Relaxed structures: HfNF

In HfNF, every Hf atom was replaced by Ti, Zr or Sn. Each began in the structure of HfNF, and the atoms and the lattice relaxed within its symmetry.

TiNF (F-43m), held on the lattice of HfNF, relaxed in PBEsol (VASP):
{"group": "F-43m", "cell": {"a": 5.102}, "sites": [["F", "4c", 0.25, 0.25, 0.25], ["N", "4d", 0.25, 0.25, 0.75], ["Ti", "4a", 0, 0, 0]]}
